Relaxed structures: In6AlSb7

In In6AlSb7, one In atom in 12 (site 3 of 3) was replaced by Mg or Cd. All runs used one cell of 28 atoms, in which the atoms and the lattice relaxed.

In6AlSb7 (P1), relaxed in PBEsol (our DFT code):
28
Lattice="7.2368 -3.2414 -0.0042 5.7816 3.237 10.1245 -7.2231 -9.6934 -0.0079" pbc="T T T"
Al 0.015 -12.007 -0.011
Al 0.008 -5.539 -0.005
Sb -2.088 -7.07 0.673
Sb 5.142 -3.844 0.675
In 2.9 -8.776 1.422
In 2.893 -2.308 1.428
Sb 0.718 -10.46 2.062
Sb 0.711 -3.993 2.068
In -1.417 -8.778 2.823
In 5.813 -5.552 2.825
Sb 3.628 -7.156 3.61
Sb 3.621 -0.689 3.616
In 1.434 -5.546 4.317
In 8.664 -2.32 4.318
Sb -0.722 -7.201 5.055
Sb 6.508 -3.975 5.057
In 4.373 -8.781 5.791
In 4.366 -2.314 5.797
Sb 2.16 -3.918 6.5
Sb 9.39 -0.692 6.502
In 7.227 -5.546 7.287
In 7.22 0.921 7.293
Sb 5.08 -7.225 8.041
Sb 5.073 -0.758 8.047
In 2.91 -5.536 8.685
In 10.14 -2.31 8.687
Sb 0.648 -7.061 9.437
Sb 7.878 -3.835 9.439

In6AlSb7 (P1), relaxed in GAM (VASP):
28
Lattice="7.4779 -3.3458 -0.0023 5.9782 3.3438 10.465 -7.4711 -10.0224 -0.0038" pbc="T T T"
Al 0.006 -12.405 -0.005
Al 0.002 -5.721 -0.002
Sb -2.143 -7.291 0.695
Sb 5.332 -3.953 0.696
In 2.992 -9.059 1.469
In 2.989 -2.375 1.472
Sb 0.739 -10.824 2.115
Sb 0.736 -4.14 2.118
In -1.463 -9.077 2.916
In 6.011 -5.739 2.917
Sb 3.753 -7.4 3.74
Sb 3.75 -0.716 3.743
In 1.482 -5.739 4.457
In 8.956 -2.401 4.458
Sb -0.746 -7.447 5.226
Sb 6.728 -4.109 5.227
In 4.513 -9.087 6
In 4.51 -2.402 6.003
Sb 2.226 -4.055 6.721
Sb 9.701 -0.716 6.722
In 7.457 -5.731 7.539
In 7.454 0.953 7.543
Sb 5.247 -7.481 8.338
Sb 5.244 -0.797 8.341
In 3 -5.717 8.988
In 10.475 -2.379 8.989
Sb 0.646 -7.286 9.764
Sb 8.121 -3.948 9.765

In6AlSb7 (P1), relaxed in r2SCAN (our DFT code):
28
Lattice="7.2631 -3.2488 -0.001 5.8089 3.2483 10.1668 -7.2605 -9.7405 -0.0017" pbc="T T T"
Al 0.002 -12.057 -0.002
Al 0.001 -5.562 -0.001
Sb -2.097 -7.1 0.681
Sb 5.165 -3.854 0.681
In 2.9 -8.811 1.434
In 2.899 -2.316 1.435
Sb 0.713 -10.508 2.075
Sb 0.712 -4.013 2.076
In -1.432 -8.817 2.842
In 5.829 -5.571 2.842
Sb 3.64 -7.187 3.631
Sb 3.639 -0.693 3.632
In 1.433 -5.571 4.338
In 8.695 -2.325 4.338
Sb -0.727 -7.236 5.083
Sb 6.535 -3.99 5.083
In 4.381 -8.818 5.824
In 4.379 -2.324 5.826
Sb 2.169 -3.939 6.532
Sb 9.431 -0.693 6.532
In 7.249 -5.569 7.324
In 7.247 0.926 7.325
Sb 5.099 -7.26 8.087
Sb 5.097 -0.765 8.088
In 2.915 -5.562 8.728
In 10.177 -2.316 8.729
Sb 0.645 -7.096 9.484
Sb 7.906 -3.85 9.484

In6AlSb7 (P1), relaxed in HSE06 (our DFT code):
28
Lattice="7.2216 -3.2248 0.0003 5.7747 3.2182 10.0954 -7.2165 -9.6633 0.0018" pbc="T T T"
Al 0.005 -11.964 0.002
Al 0.003 -5.52 0.001
Sb -2.083 -7.042 0.679
Sb 5.136 -3.823 0.678
In 2.883 -8.742 1.428
In 2.88 -2.298 1.427
Sb 0.71 -10.427 2.065
Sb 0.708 -3.983 2.064
In -1.425 -8.749 2.823
In 5.794 -5.53 2.822
Sb 3.621 -7.133 3.61
Sb 3.619 -0.688 3.609
In 1.424 -5.53 4.309
In 8.643 -2.311 4.309
Sb 6.499 -3.964 5.05
Sb -0.72 -7.183 5.05
In 4.357 -8.754 5.787
In 4.355 -2.31 5.786
Sb 2.159 -3.91 6.488
Sb 9.378 -0.691 6.487
In 7.207 -5.531 7.275
In 7.204 0.913 7.274
Sb 5.071 -7.208 8.036
Sb 5.069 -0.764 8.035
In 2.899 -5.521 8.669
In 10.118 -2.302 8.669
Sb 0.645 -7.044 9.421
Sb 7.864 -3.825 9.42

Mg substituting for In (site 3 of 3) in In6AlSb7 (P1), 1 in 12, relaxed in PBEsol (our DFT code):
28
Lattice="7.2146 -3.211 0.0092 5.7858 3.2138 10.0804 -7.2401 -9.6901 0.0201" pbc="T T T"
Al -0.009 -11.967 0.035
Sb -2.116 -7.07 0.708
Sb 5.127 -3.82 0.663
In 2.843 -8.746 1.448
In 2.883 -2.264 1.398
Sb 0.72 -3.967 2.049
Sb 0.673 -10.425 2.117
In 5.779 -5.517 2.82
In -1.461 -8.736 2.877
Sb 3.614 -7.13 3.626
Sb 3.632 -0.707 3.62
In 1.379 -5.54 4.288
In 8.665 -2.295 4.335
Sb -0.686 -7.224 5.097
Sb 6.498 -3.951 5.054
In 4.353 -8.809 5.776
In 4.337 -2.312 5.825
Sb 2.148 -3.941 6.484
Sb 9.377 -0.663 6.492
In 7.186 -5.542 7.278
Mg 7.212 0.905 7.287
Sb 5.049 -7.224 8.031
Sb 5.112 -0.762 8.029
In 10.13 -2.327 8.622
In 2.863 -5.553 8.684
Sb 0.62 -7.068 9.402
Sb 7.858 -3.821 9.42
Al 5.733 -2.317 10.084

Mg substituting for In (site 3 of 3) in In6AlSb7 (P1), 1 in 12, relaxed in GAM (VASP):
28
Lattice="7.4609 -3.3334 -0.0021 5.9663 3.3348 10.4158 -7.4794 -10.0418 0.0242" pbc="T T T"
Al -0.001 -12.413 0.024
Sb -2.159 -7.307 0.724
Sb 5.322 -3.942 0.678
In 2.973 -2.349 1.433
In 2.95 -9.063 1.479
Sb 0.736 -4.133 2.1
Sb 0.711 -10.827 2.152
In 5.98 -5.727 2.903
In -1.483 -9.062 2.961
Sb 3.736 -7.395 3.74
Sb 3.758 -0.726 3.732
In 1.423 -5.754 4.436
In 8.961 -2.388 4.464
Sb 6.716 -4.097 5.215
Sb -0.721 -7.486 5.271
In 4.483 -9.14 5.975
In 4.483 -2.398 6.019
Sb 2.216 -4.077 6.704
Sb 9.663 -0.684 6.702
In 7.417 -5.748 7.516
Mg 7.433 0.941 7.523
Sb 5.214 -7.498 8.317
Sb 5.284 -0.785 8.307
In 10.463 -2.404 8.905
In 2.945 -5.754 8.982
Sb 0.608 -7.316 9.708
Sb 8.096 -3.942 9.729
Al 5.919 -2.393 10.406

Mg substituting for In (site 3 of 3) in In6AlSb7 (P1), 1 in 12, relaxed in r2SCAN (our DFT code):
28
Lattice="7.2492 -3.2264 0.0071 5.8133 3.2354 10.1449 -7.2778 -9.7432 0.0181" pbc="T T T"
Al -0.009 -12.034 0.031
Sb -2.122 -7.105 0.706
Sb 5.156 -3.837 0.668
In 2.894 -2.274 1.406
In 2.857 -8.791 1.454
Sb 0.676 -10.484 2.12
Sb 0.72 -3.993 2.06
In 5.806 -5.544 2.839
In -1.467 -8.781 2.892
Sb 3.63 -7.169 3.646
Sb 3.65 -0.708 3.64
In 1.384 -5.568 4.317
In 8.707 -2.302 4.36
Sb -0.696 -7.258 5.123
Sb 6.528 -3.968 5.085
In 4.367 -8.852 5.817
In 4.357 -2.318 5.864
Sb 2.159 -3.959 6.524
Sb 9.419 -0.665 6.533
In 7.218 -5.567 7.32
Mg 7.245 0.917 7.325
Sb 5.073 -7.26 8.085
Sb 5.137 -0.76 8.08
In 2.871 -5.58 8.74
In 10.176 -2.331 8.68
Sb 0.616 -7.107 9.457
Sb 7.89 -3.837 9.477
Al 5.761 -2.319 10.145

Mg substituting for In (site 3 of 3) in In6AlSb7 (P1), 1 in 12, relaxed in HSE06 (our DFT code):
28
Lattice="7.2395 -3.2206 0.0291 5.8325 3.2212 10.1273 -7.2598 -9.7073 -0.0038" pbc="T T T"
Al -0.008 -11.987 0.034
Sb -2.109 -7.083 0.697
Sb 5.151 -3.832 0.682
In 2.889 -2.266 1.409
In 2.863 -8.762 1.455
Sb 0.691 -10.451 2.122
Sb 0.724 -3.979 2.06
In 5.803 -5.528 2.848
In -1.455 -8.744 2.879
Sb 3.635 -7.152 3.645
Sb 3.661 -0.716 3.637
In 1.394 -5.549 4.303
In 8.71 -2.301 4.371
Sb -0.679 -7.235 5.106
Sb 6.538 -3.964 5.086
In 4.381 -8.824 5.804
In 4.37 -2.31 5.859
Sb 2.178 -3.953 6.504
Sb 9.427 -0.677 6.543
In 7.233 -5.551 7.317
Mg 7.257 0.913 7.315
Sb 5.093 -7.242 8.071
Sb 5.158 -0.766 8.069
In 2.893 -5.556 8.719
In 10.195 -2.332 8.674
Sb 0.649 -7.086 9.428
Sb 7.913 -3.835 9.468
Al 5.789 -2.312 10.129

Cd substituting for In (site 3 of 3) in In6AlSb7 (P1), 1 in 12, relaxed in PBEsol (our DFT code):
28
Lattice="7.2032 -3.2182 -0.0094 5.7498 3.2192 10.0877 -7.2154 -9.682 0.0238" pbc="T T T"
Sb -2.105 -7.064 0.698
Sb 5.117 -3.826 0.654
In 2.852 -8.748 1.434
In 2.879 -2.269 1.4
Sb 0.682 -10.43 2.096
Sb 0.715 -3.968 2.051
In 5.772 -5.524 2.811
In -1.444 -8.736 2.865
Sb 3.601 -7.132 3.613
Sb 3.617 -0.697 3.62
In 1.379 -5.537 4.297
In 8.635 -2.299 4.317
Sb 6.474 -3.955 5.045
Sb -0.697 -7.221 5.099
In 4.336 -8.798 5.772
In 4.329 -2.308 5.818
Sb 2.132 -3.93 6.487
Sb 9.335 -0.662 6.483
In 7.17 -5.538 7.271
Cd 7.177 0.906 7.283
Sb 5.03 -7.22 8.022
Sb 5.079 -0.747 8.027
In 10.086 -2.32 8.621
In 2.851 -5.546 8.68
Sb 0.61 -7.068 9.405
Sb 7.821 -3.819 9.414
Al 5.75 -8.755 10.1
Al 5.715 -2.304 10.088

Cd substituting for In (site 3 of 3) in In6AlSb7 (P1), 1 in 12, relaxed in GAM (VASP):
28
Lattice="7.4541 -3.3426 -0.0149 5.9381 3.3329 10.4608 -7.4566 -10.0335 0.0305" pbc="T T T"
Al 0.001 -12.406 0.017
Sb -2.153 -7.307 0.725
Sb 5.312 -3.951 0.675
In 2.974 -2.351 1.442
In 2.96 -9.064 1.48
Sb 0.732 -4.129 2.106
Sb 0.718 -10.831 2.154
In 5.978 -5.732 2.906
In -1.473 -9.061 2.962
Sb 3.727 -7.399 3.746
Sb 3.751 -0.734 3.752
In 1.432 -5.737 4.447
In 8.94 -2.407 4.456
Sb 6.699 -4.113 5.229
Sb -0.727 -7.471 5.27
In 4.484 -9.119 5.996
In 4.48 -2.407 6.032
Sb 2.197 -4.078 6.732
Sb 9.67 -0.725 6.707
In 7.409 -5.746 7.543
Cd 7.417 0.938 7.547
Sb 5.199 -7.499 8.348
Sb 5.24 -0.813 8.352
In 10.433 -2.41 8.949
In 2.941 -5.742 9.012
Sb 0.605 -7.297 9.783
Sb 8.067 -3.954 9.767
Al 5.908 -2.398 10.462

Cd substituting for In (site 3 of 3) in In6AlSb7 (P1), 1 in 12, relaxed in r2SCAN (our DFT code):
28
Lattice="7.2382 -3.2356 -0.0078 5.7847 3.2468 10.1539 -7.2568 -9.7484 0.0174" pbc="T T T"
Al -0.005 -12.051 0.01
Sb -2.112 -7.108 0.697
Sb 5.145 -3.845 0.659
In 2.864 -8.803 1.44
In 2.891 -2.283 1.409
Sb 0.681 -10.498 2.1
Sb 0.715 -3.995 2.059
In 5.799 -5.554 2.83
In -1.457 -8.794 2.877
Sb 3.617 -7.178 3.632
Sb 3.636 -0.702 3.642
In 1.386 -5.568 4.322
In 8.679 -2.308 4.343
Sb -0.707 -7.26 5.115
Sb 6.507 -3.976 5.076
In 4.354 -8.844 5.813
In 4.351 -2.318 5.857
Sb 2.144 -3.954 6.525
Sb 9.394 -0.671 6.521
In 7.206 -5.567 7.316
Cd 7.214 0.922 7.331
Sb 5.057 -7.262 8.077
Sb 5.104 -0.758 8.084
In 2.867 -5.573 8.736
In 10.14 -2.325 8.684
Sb 0.614 -7.102 9.468
Sb 7.861 -3.838 9.473
Al 5.75 -2.313 10.155

Cd substituting for In (site 3 of 3) in In6AlSb7 (P1), 1 in 12, relaxed in HSE06 (our DFT code):
28
Lattice="7.2288 -3.2468 -0.0175 5.7381 3.2013 10.0225 -7.2034 -9.6838 0.043" pbc="T T T"
Al 0.031 -12.001 0.029
Sb 5.131 -3.836 0.646
Sb -2.087 -7.069 0.717
In 2.89 -8.778 1.421
In 2.881 -2.287 1.37
Sb 0.711 -3.968 2.04
Sb 0.718 -10.45 2.107
In 5.791 -5.556 2.781
In -1.419 -8.763 2.86
Sb 3.618 -7.145 3.601
Sb 3.626 -0.712 3.592
In 1.392 -5.559 4.26
In 8.674 -2.345 4.288
Sb 6.494 -3.977 5.017
Sb -0.692 -7.21 5.078
In 4.367 -8.848 5.726
In 4.337 -2.336 5.778
Sb 2.137 -3.943 6.455
Sb 9.365 -0.701 6.451
In 7.185 -5.59 7.223
Cd 7.187 0.86 7.213
Sb 5.038 -7.253 7.991
Sb 5.075 -0.786 8.001
In 2.852 -5.576 8.636
In 10.121 -2.386 8.55
Sb 0.603 -7.07 9.368
Sb 7.836 -3.857 9.36
Al 5.725 -2.356 10.024
